Orthorhombic CaZn2Si2 from first principles

CaZn2Si2 was modelled from SrZn2Si2 (Imm2; itself made from SrAl4 by substitution) by replacing Sr by Ca.

Method
We optimised the atoms and lattice with plane-wave PBE in VASP, keeping the symmetry. For comparison we relaxed it with the machine-learned potential PET-MAD-S 1.6.

Computing times, on virtual CPUs of a shared server
Method | k-points | One run
PBE (VASP) | 9×9×9 | 1.9 min on 1 CPU
PET-MAD-S 1.6 | n/a | under 1 s on 1 CPU
One run is the wall time to compute the 5-atom cell from scratch, at fixed geometry with those k-points, plus any analysis of its bands, orbitals and charges, which differs between methods.

The density of states is a broadened average over interpolated bands, and can be 20% or more from the value at the Fermi level itself.

Properties
Property | Method and value
Formation energy (eV/atom) | PBE gives −0.217, PET-MAD-S 1.6 gives −0.241
Volume per atom (Å³) | PBE gives 18.45, PET-MAD-S 1.6 gives 17.86
Density of states at E_F (states/eV per atom) | PBE gives 0.25

It has no band gap in PBE, and the states at the Fermi level are mainly Si p and Zn p.

Experiment
A sample of this composition has been made, with a cell that fits I4/mmm (Kranenberg et al., 2002).

Stability
At 0 K, PET-MAD-S 1.6 finds it unstable against strain.

Structure
The crystal is orthorhombic (Imm2). Its primitive cell in extended XYZ format, in Å:
5
Lattice="0 -4.0883 0 -4.3679 0 0 2.184 -2.0442 -5.1666" pbc="T T T"
Si 0 -2.044 -2.488
Si -2.184 -2.044 -1.205
Zn -2.184 -4.088 -2.64
Zn 0 -4.088 -3.96
Ca 0 -4.088 -0.039